Relaxed structures: TaWCN

The amount of Si in TaWCN was varied, by putting it in place of one C atom (next to 2 Ta and 4 W) in cells of 32 and 16 atoms. In each cell the atoms and the lattice relaxed.

TaWCN (Pmm2), relaxed in PBEsol (VASP):
{"group": "Pmm2", "cell": {"a": 2.85, "b": 2.919, "c": 10.094}, "sites": [["C", "1a", 0, 0, 0.0801], ["C", "1b", 0, 0.5, 0.8319], ["N", "1a", 0, 0, 0.5852], ["N", "1b", 0, 0.5, 0.3359], ["Ta", "1c", 0.5, 0, 0.2494], ["Ta", "1d", 0.5, 0.5, 0.502], ["W", "1c", 0.5, 0, 0.7509], ["W", "1d", 0.5, 0.5, 0.9979]]}

TaWCN (Pmm2), relaxed in r2SCAN+rVV10 (VASP):
{"group": "Pmm2", "cell": {"a": 2.857, "b": 2.928, "c": 10.114}, "sites": [["C", "1a", 0, 0, 0.08], ["C", "1b", 0, 0.5, 0.8318], ["N", "1a", 0, 0, 0.5854], ["N", "1b", 0, 0.5, 0.3359], ["Ta", "1c", 0.5, 0, 0.2489], ["Ta", "1d", 0.5, 0.5, 0.5021], ["W", "1c", 0.5, 0, 0.7514], ["W", "1d", 0.5, 0.5, 0.9978]]}

Si substituting for C (next to 2 Ta and 4 W) in TaWCN (Pmm2), 12.5% Si, relaxed in PBEsol (VASP):
{"group": "Fmm2", "cell": {"a": 5.895, "b": 11.517, "c": 20.378}, "sites": [["C", "4a", 0, 0, 0.9615], ["C", "8b", 0.25, 0.25, 0.0866], ["C", "8c", 0, 0.2481, 0.4592], ["C", "8d", 0.2481, 0, 0.0848], ["N", "4a", 0, 0, 0.2076], ["N", "4a", 0, 0, 0.707], ["N", "8b", 0.25, 0.25, 0.3305], ["N", "8c", 0, 0.2496, 0.7074], ["N", "8d", 0.2493, 0, 0.8305], ["Si", "4a", 0, 0, 0.4599], ["Ta", "8c", 0, 0.124, 0.8757], ["Ta", "8c", 0, 0.1294, 0.3694], ["Ta", "16e", 0.2487, 0.1248, 0.7481], ["W", "8c", 0, 0.1247, 0.6247], ["W", "8c", 0, 0.1247, 0.126], ["W", "16e", 0.2377, 0.1299, 0.0038]]}

Si substituting for C (next to 2 Ta and 4 W) in TaWCN (Pmm2), 25% Si, relaxed in PBEsol (VASP):
16
Lattice="-2.9586 2.9024 0 2.9586 2.9024 0 0 -2.9024 -10.3801" pbc="T T T"
W -1.479 1.451 -10.209
W 1.479 1.451 -10.209
C -1.491 0 -8.558
C 1.491 0 -8.558
W 0 -1.451 -7.749
W 0 1.451 -7.749
N 0 0 -6.077
N 0 2.902 -6.082
Ta -1.479 1.451 -5.253
Ta 1.479 1.451 -5.253
N -1.454 2.902 -3.571
N 1.454 2.902 -3.571
Ta 0 1.396 -2.732
Ta 0 4.409 -2.732
Si 0 2.902 -0.9
C 0 0 -0.758

Si substituting for C (next to 2 Ta and 4 W) in TaWCN (Pmm2), 25% Si, relaxed in r2SCAN+rVV10 (VASP):
16
Lattice="-2.9678 2.9103 0 2.9678 2.9103 0 0 -2.9103 -10.3956" pbc="T T T"
W -1.484 1.455 -10.228
W 1.484 1.455 -10.228
C -1.495 0 -8.572
C 1.495 0 -8.572
W 0 -1.456 -7.766
W 0 1.456 -7.766
N 0 0 -6.088
N 0 2.91 -6.091
Ta -1.484 1.455 -5.262
Ta 1.484 1.455 -5.262
N -1.462 2.91 -3.575
N 1.462 2.91 -3.575
Ta 0 1.402 -2.728
Ta 0 4.419 -2.728
Si 0 2.91 -0.893
C 0 0 -0.76
